Relaxed structures: MgB4

Biaxial strain was applied to MgB4 in the (100) plane. Positive strain is tensile. The atoms and the rest of the lattice relaxed, so that the only stress is the imposed one.

MgB4 (Pnma), relaxed in HSE06 (VASP):
{"group": "Pnma", "cell": {"a": 5.45, "b": 4.373, "c": 7.406}, "sites": [["B", "4c", 0.0539, 0.25, 0.353], ["B", "4c", 0.2225, 0.25, 0.1536], ["B", "8d", 0.1325, 0.0579, 0.5631], ["Mg", "4c", 0.0471, 0.25, 0.8621]]}

MgB4 (Pnma), -1.2% biaxial strain in the (100) plane, relaxed in HSE06 (VASP):
{"group": "Pnma", "cell": {"a": 5.502, "b": 4.32, "c": 7.316}, "sites": [["B", "4c", 0.0491, 0.25, 0.3505], ["B", "4c", 0.22, 0.25, 0.1508], ["B", "8d", 0.1331, 0.0577, 0.5613], ["Mg", "4c", 0.0406, 0.25, 0.8601]]}

MgB4 (Pnma), -1.2% biaxial strain in the (100) plane, relaxed in PBEsol (VASP):
{"group": "Pnma", "cell": {"a": 5.492, "b": 4.329, "c": 7.327}, "sites": [["B", "4c", 0.0491, 0.25, 0.3511], ["B", "4c", 0.2191, 0.25, 0.1513], ["B", "8d", 0.1338, 0.0577, 0.5612], ["Mg", "4c", 0.042, 0.25, 0.8599]]}

MgB4 (Pnma), -1.2% biaxial strain in the (100) plane, relaxed in r2SCAN (VASP):
{"group": "Pnma", "cell": {"a": 5.536, "b": 4.327, "c": 7.299}, "sites": [["B", "4c", 0.0472, 0.25, 0.3497], ["B", "4c", 0.2186, 0.25, 0.1492], ["B", "8d", 0.1336, 0.0579, 0.561], ["Mg", "4c", 0.0358, 0.25, 0.8592]]}

MgB4 (Pnma), +1.2% biaxial strain in the (100) plane, relaxed in HSE06 (VASP):
{"group": "Pnma", "cell": {"a": 5.398, "b": 4.425, "c": 7.494}, "sites": [["B", "4c", 0.0589, 0.25, 0.3555], ["B", "4c", 0.2254, 0.25, 0.1565], ["B", "8d", 0.1317, 0.0579, 0.5648], ["Mg", "4c", 0.0536, 0.25, 0.8641]]}

MgB4 (Pnma), +1.2% biaxial strain in the (100) plane, relaxed in PBEsol (VASP):
{"group": "Pnma", "cell": {"a": 5.382, "b": 4.434, "c": 7.505}, "sites": [["B", "4c", 0.0594, 0.25, 0.3563], ["B", "4c", 0.2248, 0.25, 0.1572], ["B", "8d", 0.1322, 0.058, 0.565], ["Mg", "4c", 0.0557, 0.25, 0.8641]]}

MgB4 (Pnma), +1.2% biaxial strain in the (100) plane, relaxed in r2SCAN (VASP):
{"group": "Pnma", "cell": {"a": 5.434, "b": 4.432, "c": 7.476}, "sites": [["B", "4c", 0.0565, 0.25, 0.3544], ["B", "4c", 0.2236, 0.25, 0.1548], ["B", "8d", 0.1325, 0.0581, 0.5643], ["Mg", "4c", 0.0487, 0.25, 0.8632]]}

MgB4 (Pnma), +2.4% biaxial strain in the (100) plane, relaxed in HSE06 (VASP):
{"group": "Pnma", "cell": {"a": 5.345, "b": 4.478, "c": 7.583}, "sites": [["B", "4c", 0.0644, 0.25, 0.3581], ["B", "4c", 0.2287, 0.25, 0.1595], ["B", "8d", 0.1309, 0.0579, 0.5666], ["Mg", "4c", 0.0605, 0.25, 0.8662]]}

MgB4 (Pnma), +2.4% biaxial strain in the (100) plane, relaxed in PBEsol (VASP):
{"group": "Pnma", "cell": {"a": 5.326, "b": 4.486, "c": 7.594}, "sites": [["B", "4c", 0.0652, 0.25, 0.3591], ["B", "4c", 0.2284, 0.25, 0.1602], ["B", "8d", 0.1314, 0.058, 0.5669], ["Mg", "4c", 0.0628, 0.25, 0.8661]]}

MgB4 (Pnma), +2.4% biaxial strain in the (100) plane, relaxed in r2SCAN (VASP):
{"group": "Pnma", "cell": {"a": 5.38, "b": 4.484, "c": 7.564}, "sites": [["B", "4c", 0.0618, 0.25, 0.357], ["B", "4c", 0.2268, 0.25, 0.1579], ["B", "8d", 0.1318, 0.0581, 0.566], ["Mg", "4c", 0.0558, 0.25, 0.8653]]}

MgB4 (Pnma), +2.4% biaxial strain in the (100) plane, other dimensions held, relaxed in HSE06 (VASP):
{"group": "Pnma", "cell": {"a": 5.451, "b": 4.478, "c": 7.583}, "sites": [["B", "4c", 0.0605, 0.25, 0.3563], ["B", "4c", 0.2282, 0.25, 0.1576], ["B", "8d", 0.1299, 0.0579, 0.5657], ["Mg", "4c", 0.0536, 0.25, 0.8653]]}

MgB4 (Pnma), +2.4% biaxial strain in the (100) plane, other dimensions held, relaxed in PBEsol (VASP):
{"group": "Pnma", "cell": {"a": 5.438, "b": 4.486, "c": 7.594}, "sites": [["B", "4c", 0.061, 0.25, 0.357], ["B", "4c", 0.2278, 0.25, 0.1584], ["B", "8d", 0.1303, 0.058, 0.5659], ["Mg", "4c", 0.0554, 0.25, 0.8652]]}

MgB4 (Pnma), +2.4% biaxial strain in the (100) plane, other dimensions held, relaxed in r2SCAN (VASP):
{"group": "Pnma", "cell": {"a": 5.485, "b": 4.484, "c": 7.564}, "sites": [["B", "4c", 0.0579, 0.25, 0.3551], ["B", "4c", 0.2262, 0.25, 0.1559], ["B", "8d", 0.1307, 0.0582, 0.5651], ["Mg", "4c", 0.0481, 0.25, 0.8643]]}
